Relaxed structures: Cs2WSBr5

In Cs2WSBr5, one S atom in 4 was replaced by N, P or As. All runs used one cell of 36 atoms, in which the atoms and the lattice relaxed.

Cs2WSBr5 (I4mm), relaxed in r2SCAN:
{"group": "I4mm", "cell": {"a": 7.586, "c": 10.763}, "sites": [["Br", "2a", 0, 0, 0.477], ["Br", "8c", 0.2363, 0.2363, 0.2489], ["Cs", "4b", 0, 0.5, 0.0001], ["S", "2a", 0, 0, 0.0232], ["W", "2a", 0, 0, 0.2218]]}

Cs2WSBr5 (I4mm), relaxed in PBEsol:
{"group": "I4mm", "cell": {"a": 7.434, "c": 10.539}, "sites": [["Br", "2a", 0, 0, 0.479], ["Br", "8c", 0.2393, 0.2393, 0.2494], ["Cs", "4b", 0, 0.5, 0.0009], ["S", "2a", 0, 0, 0.018], ["W", "2a", 0, 0, 0.2215]]}

N substituting for S in Cs2WSBr5 (I4mm), 1 in 4, relaxed in r2SCAN:
{"group": "I4mm", "cell": {"a": 10.607, "c": 21.991}, "sites": [["Br", "2a", 0, 0, 0.2544], ["Br", "2a", 0, 0, 0.7652], ["Br", "4b", 0, 0.5, 0.014], ["Br", "8d", 0, 0.2382, 0.8773], ["Br", "8d", 0, 0.2387, 0.376], ["Br", "8d", 0, 0.2614, 0.6271], ["Br", "8d", 0, 0.2628, 0.1251], ["Cs", "8c", 0.242, 0.242, 0.5011], ["Cs", "8c", 0.2472, 0.2472, 0.2506], ["N", "2a", 0, 0, 0.4663], ["S", "2a", 0, 0, 0.988], ["S", "4b", 0, 0.5, 0.237], ["W", "2a", 0, 0, 0.39], ["W", "2a", 0, 0, 0.8909], ["W", "4b", 0, 0.5, 0.1396]]}

N substituting for S in Cs2WSBr5 (I4mm), 1 in 4, relaxed in PBEsol:
{"group": "I4mm", "cell": {"a": 10.388, "c": 21.584}, "sites": [["Br", "2a", 0, 0, 0.2529], ["Br", "2a", 0, 0, 0.7649], ["Br", "4b", 0, 0.5, 0.0136], ["Br", "8d", 0, 0.2413, 0.8775], ["Br", "8d", 0, 0.2427, 0.3748], ["Br", "8d", 0, 0.2582, 0.6274], ["Br", "8d", 0, 0.2597, 0.125], ["Cs", "8c", 0.24, 0.24, 0.5003], ["Cs", "8c", 0.2471, 0.2471, 0.2505], ["N", "2a", 0, 0, 0.4673], ["S", "2a", 0, 0, 0.9908], ["S", "4b", 0, 0.5, 0.2395], ["W", "2a", 0, 0, 0.3889], ["W", "2a", 0, 0, 0.8916], ["W", "4b", 0, 0.5, 0.1401]]}

P substituting for S in Cs2WSBr5 (I4mm), 1 in 4, relaxed in r2SCAN:
{"group": "I4mm", "cell": {"a": 10.697, "c": 21.728}, "sites": [["Br", "2a", 0, 0, 0.2572], ["Br", "2a", 0, 0, 0.762], ["Br", "4b", 0, 0.5, 0.0123], ["Br", "8d", 0, 0.2361, 0.3767], ["Br", "8d", 0, 0.2371, 0.8748], ["Br", "8d", 0, 0.2636, 0.6257], ["Br", "8d", 0, 0.2638, 0.1252], ["Cs", "8c", 0.2464, 0.2464, 0.2501], ["Cs", "8c", 0.2494, 0.2494, 0.0001], ["P", "2a", 0, 0, 0.4907], ["S", "2a", 0, 0, 0.9863], ["S", "4b", 0, 0.5, 0.2375], ["W", "2a", 0, 0, 0.3927], ["W", "2a", 0, 0, 0.8878], ["W", "4b", 0, 0.5, 0.139]]}

P substituting for S in Cs2WSBr5 (I4mm), 1 in 4, relaxed in PBEsol:
{"group": "I4mm", "cell": {"a": 10.466, "c": 21.286}, "sites": [["Br", "2a", 0, 0, 0.2564], ["Br", "2a", 0, 0, 0.7613], ["Br", "4b", 0, 0.5, 0.0116], ["Br", "8d", 0, 0.2401, 0.3757], ["Br", "8d", 0, 0.2402, 0.875], ["Br", "8d", 0, 0.2602, 0.6257], ["Br", "8d", 0, 0.2605, 0.1251], ["Cs", "8c", 0.2465, 0.2465, 0.25], ["Cs", "8c", 0.2487, 0.2487, 0.4993], ["P", "2a", 0, 0, 0.4924], ["S", "2a", 0, 0, 0.9892], ["S", "4b", 0, 0.5, 0.2401], ["W", "2a", 0, 0, 0.3917], ["W", "2a", 0, 0, 0.8884], ["W", "4b", 0, 0.5, 0.1393]]}

As substituting for S in Cs2WSBr5 (I4mm), 1 in 4, relaxed in r2SCAN:
{"group": "I4mm", "cell": {"a": 10.72, "c": 21.676}, "sites": [["As", "2a", 0, 0, 0.4955], ["Br", "2a", 0, 0, 0.2578], ["Br", "2a", 0, 0, 0.7614], ["Br", "4b", 0, 0.5, 0.012], ["Br", "8d", 0, 0.2357, 0.3766], ["Br", "8d", 0, 0.2367, 0.8743], ["Br", "8d", 0, 0.2641, 0.6256], ["Br", "8d", 0, 0.2642, 0.1253], ["Cs", "8c", 0.2464, 0.2464, 0.25], ["Cs", "8c", 0.2479, 0.2479, 0.9998], ["S", "2a", 0, 0, 0.9861], ["S", "4b", 0, 0.5, 0.2377], ["W", "2a", 0, 0, 0.3924], ["W", "2a", 0, 0, 0.8873], ["W", "4b", 0, 0.5, 0.1391]]}

As substituting for S in Cs2WSBr5 (I4mm), 1 in 4, relaxed in PBEsol:
{"group": "I4mm", "cell": {"a": 10.491, "c": 21.219}, "sites": [["As", "2a", 0, 0, 0.4976], ["Br", "2a", 0, 0, 0.2571], ["Br", "2a", 0, 0, 0.7606], ["Br", "4b", 0, 0.5, 0.0112], ["Br", "8d", 0, 0.2397, 0.3758], ["Br", "8d", 0, 0.2398, 0.8744], ["Br", "8d", 0, 0.2608, 0.6254], ["Br", "8d", 0, 0.2609, 0.1252], ["Cs", "8c", 0.2464, 0.2464, 0.25], ["Cs", "8c", 0.2494, 0.2494, 0.999], ["S", "2a", 0, 0, 0.9889], ["S", "4b", 0, 0.5, 0.2404], ["W", "2a", 0, 0, 0.3916], ["W", "2a", 0, 0, 0.8878], ["W", "4b", 0, 0.5, 0.1393]]}
